Relaxed structures: ScAgCuAl

In ScAgCuAl, every Sc atom was replaced by Ti, Lu or Hf. Each began in the structure of ScAgCuAl, and the atoms and the lattice relaxed within its symmetry.

ScAgCuAl (F-43m), relaxed in PBEsol (VASP):
{"group": "F-43m", "cell": {"a": 6.338}, "sites": [["Ag", "4d", 0.25, 0.25, 0.75], ["Al", "4b", 0, 0, 0.5], ["Cu", "4c", 0.25, 0.25, 0.25], ["Sc", "4a", 0, 0, 0]]}

ScAgCuAl (F-43m), relaxed in LDA (GPAW):
{"group": "F-43m", "cell": {"a": 6.263}, "sites": [["Ag", "4d", 0.25, 0.25, 0.75], ["Al", "4b", 0, 0, 0.5], ["Cu", "4c", 0.25, 0.25, 0.25], ["Sc", "4a", 0, 0, 0]]}

ScAgCuAl (F-43m), relaxed in MS1 (VASP):
{"group": "F-43m", "cell": {"a": 6.38}, "sites": [["Ag", "4d", 0.25, 0.25, 0.75], ["Al", "4b", 0, 0, 0.5], ["Cu", "4c", 0.25, 0.25, 0.25], ["Sc", "4a", 0, 0, 0]]}

ScAgCuAl (F-43m), relaxed in SCAN (VASP):
{"group": "F-43m", "cell": {"a": 6.345}, "sites": [["Ag", "4d", 0.25, 0.25, 0.75], ["Al", "4b", 0, 0, 0.5], ["Cu", "4c", 0.25, 0.25, 0.25], ["Sc", "4a", 0, 0, 0]]}

ScAgCuAl (F-43m), relaxed in HSE06 (VASP):
{"group": "F-43m", "cell": {"a": 6.411}, "sites": [["Ag", "4d", 0.25, 0.25, 0.75], ["Al", "4b", 0, 0, 0.5], ["Cu", "4c", 0.25, 0.25, 0.25], ["Sc", "4a", 0, 0, 0]]}

TiAgCuAl (F-43m), relaxed in PBEsol (VASP):
{"group": "F-43m", "cell": {"a": 6.18}, "sites": [["Ag", "4d", 0.25, 0.25, 0.75], ["Al", "4b", 0, 0, 0.5], ["Cu", "4c", 0.25, 0.25, 0.25], ["Ti", "4a", 0, 0, 0]]}

TiAgCuAl (F-43m), relaxed in LDA (GPAW):
{"group": "F-43m", "cell": {"a": 6.115}, "sites": [["Ag", "4d", 0.25, 0.25, 0.75], ["Al", "4b", 0, 0, 0.5], ["Cu", "4c", 0.25, 0.25, 0.25], ["Ti", "4a", 0, 0, 0]]}

TiAgCuAl (F-43m), relaxed in MS1 (VASP):
{"group": "F-43m", "cell": {"a": 6.203}, "sites": [["Ag", "4d", 0.25, 0.25, 0.75], ["Al", "4b", 0, 0, 0.5], ["Cu", "4c", 0.25, 0.25, 0.25], ["Ti", "4a", 0, 0, 0]]}

TiAgCuAl (F-43m), relaxed in SCAN (VASP):
{"group": "F-43m", "cell": {"a": 6.178}, "sites": [["Ag", "4d", 0.25, 0.25, 0.75], ["Al", "4b", 0, 0, 0.5], ["Cu", "4c", 0.25, 0.25, 0.25], ["Ti", "4a", 0, 0, 0]]}

TiAgCuAl (F-43m), relaxed in HSE06 (VASP):
{"group": "F-43m", "cell": {"a": 6.224}, "sites": [["Ag", "4d", 0.25, 0.25, 0.75], ["Al", "4b", 0, 0, 0.5], ["Cu", "4c", 0.25, 0.25, 0.25], ["Ti", "4a", 0, 0, 0]]}

LuAgCuAl (F-43m), relaxed in PBEsol (VASP):
{"group": "F-43m", "cell": {"a": 6.484}, "sites": [["Ag", "4d", 0.25, 0.25, 0.75], ["Al", "4b", 0, 0, 0.5], ["Cu", "4c", 0.25, 0.25, 0.25], ["Lu", "4a", 0, 0, 0]]}

LuAgCuAl (F-43m), relaxed in LDA (GPAW):
{"group": "F-43m", "cell": {"a": 6.402}, "sites": [["Ag", "4d", 0.25, 0.25, 0.75], ["Al", "4b", 0, 0, 0.5], ["Cu", "4c", 0.25, 0.25, 0.25], ["Lu", "4a", 0, 0, 0]]}

LuAgCuAl (F-43m), relaxed in MS1 (VASP):
{"group": "F-43m", "cell": {"a": 6.506}, "sites": [["Ag", "4d", 0.25, 0.25, 0.75], ["Al", "4b", 0, 0, 0.5], ["Cu", "4c", 0.25, 0.25, 0.25], ["Lu", "4a", 0, 0, 0]]}

LuAgCuAl (F-43m), relaxed in SCAN (VASP):
{"group": "F-43m", "cell": {"a": 6.472}, "sites": [["Ag", "4d", 0.25, 0.25, 0.75], ["Al", "4b", 0, 0, 0.5], ["Cu", "4c", 0.25, 0.25, 0.25], ["Lu", "4a", 0, 0, 0]]}

LuAgCuAl (F-43m), relaxed in HSE06 (VASP):
{"group": "F-43m", "cell": {"a": 6.581}, "sites": [["Ag", "4d", 0.25, 0.25, 0.75], ["Al", "4b", 0, 0, 0.5], ["Cu", "4c", 0.25, 0.25, 0.25], ["Lu", "4a", 0, 0, 0]]}

HfAgCuAl (F-43m), relaxed in PBEsol (VASP):
{"group": "F-43m", "cell": {"a": 6.34}, "sites": [["Ag", "4d", 0.25, 0.25, 0.75], ["Al", "4b", 0, 0, 0.5], ["Cu", "4c", 0.25, 0.25, 0.25], ["Hf", "4a", 0, 0, 0]]}

HfAgCuAl (F-43m), relaxed in LDA (GPAW):
{"group": "F-43m", "cell": {"a": 6.283}, "sites": [["Ag", "4d", 0.25, 0.25, 0.75], ["Al", "4b", 0, 0, 0.5], ["Cu", "4c", 0.25, 0.25, 0.25], ["Hf", "4a", 0, 0, 0]]}

HfAgCuAl (F-43m), relaxed in MS1 (VASP):
{"group": "F-43m", "cell": {"a": 6.352}, "sites": [["Ag", "4d", 0.25, 0.25, 0.75], ["Al", "4b", 0, 0, 0.5], ["Cu", "4c", 0.25, 0.25, 0.25], ["Hf", "4a", 0, 0, 0]]}

HfAgCuAl (F-43m), relaxed in SCAN (VASP):
{"group": "F-43m", "cell": {"a": 6.327}, "sites": [["Ag", "4d", 0.25, 0.25, 0.75], ["Al", "4b", 0, 0, 0.5], ["Cu", "4c", 0.25, 0.25, 0.25], ["Hf", "4a", 0, 0, 0]]}

HfAgCuAl (F-43m), relaxed in HSE06 (VASP):
{"group": "F-43m", "cell": {"a": 6.39}, "sites": [["Ag", "4d", 0.25, 0.25, 0.75], ["Al", "4b", 0, 0, 0.5], ["Cu", "4c", 0.25, 0.25, 0.25], ["Hf", "4a", 0, 0, 0]]}

TiAgCuAl (F-43m), held on the lattice of ScAgCuAl, relaxed in r2SCAN (VASP):
{"group": "F-43m", "cell": {"a": 6.379}, "sites": [["Ag", "4d", 0.25, 0.25, 0.75], ["Al", "4b", 0, 0, 0.5], ["Cu", "4c", 0.25, 0.25, 0.25], ["Ti", "4a", 0, 0, 0]]}

TiAgCuAl (F-43m), held on the lattice of ScAgCuAl, relaxed in PBEsol (VASP):
{"group": "F-43m", "cell": {"a": 6.338}, "sites": [["Ag", "4d", 0.25, 0.25, 0.75], ["Al", "4b", 0, 0, 0.5], ["Cu", "4c", 0.25, 0.25, 0.25], ["Ti", "4a", 0, 0, 0]]}

TiAgCuAl (F-43m), held on the lattice of ScAgCuAl, relaxed in LDA (GPAW):
{"group": "F-43m", "cell": {"a": 6.263}, "sites": [["Ag", "4d", 0.25, 0.25, 0.75], ["Al", "4b", 0, 0, 0.5], ["Cu", "4c", 0.25, 0.25, 0.25], ["Ti", "4a", 0, 0, 0]]}

TiAgCuAl (F-43m), held on the lattice of ScAgCuAl, relaxed in MS1 (VASP):
{"group": "F-43m", "cell": {"a": 6.38}, "sites": [["Ag", "4d", 0.25, 0.25, 0.75], ["Al", "4b", 0, 0, 0.5], ["Cu", "4c", 0.25, 0.25, 0.25], ["Ti", "4a", 0, 0, 0]]}

TiAgCuAl (F-43m), held on the lattice of ScAgCuAl, relaxed in SCAN (VASP):
{"group": "F-43m", "cell": {"a": 6.346}, "sites": [["Ag", "4d", 0.25, 0.25, 0.75], ["Al", "4b", 0, 0, 0.5], ["Cu", "4c", 0.25, 0.25, 0.25], ["Ti", "4a", 0, 0, 0]]}

TiAgCuAl (F-43m), held on the lattice of ScAgCuAl, relaxed in HSE06 (VASP):
{"group": "F-43m", "cell": {"a": 6.411}, "sites": [["Ag", "4d", 0.25, 0.25, 0.75], ["Al", "4b", 0, 0, 0.5], ["Cu", "4c", 0.25, 0.25, 0.25], ["Ti", "4a", 0, 0, 0]]}
